Relaxed structures: ZnTe

Biaxial strain was applied to ZnTe in the (001) plane. Positive strain is tensile. The atoms and the rest of the lattice relaxed, so that the only stress is the imposed one.

ZnTe (F-43m), -1.2% biaxial strain in the (001) plane, relaxed in PBE (VASP):
{"group": "I-4m2", "cell": {"a": 4.318, "c": 6.259}, "sites": [["Te", "2d", 0, 0.5, 0.75], ["Zn", "2b", 0, 0, 0.5]]}

ZnTe (F-43m), +1.2% biaxial strain in the (001) plane, relaxed in PBE (VASP):
{"group": "I-4m2", "cell": {"a": 4.423, "c": 6.1}, "sites": [["Te", "2d", 0, 0.5, 0.75], ["Zn", "2b", 0, 0, 0.5]]}

ZnTe (F-43m), +2.4% biaxial strain in the (001) plane, relaxed in PBE (VASP):
{"group": "I-4m2", "cell": {"a": 4.475, "c": 6.019}, "sites": [["Te", "2d", 0, 0.5, 0.75], ["Zn", "2b", 0, 0, 0.5]]}

ZnTe (F-43m), +2.4% biaxial strain in the (001) plane, other dimensions held, relaxed in PBE (VASP):
{"group": "I-4m2", "cell": {"a": 4.475, "c": 6.18}, "sites": [["Te", "2d", 0, 0.5, 0.75], ["Zn", "2b", 0, 0, 0.5]]}
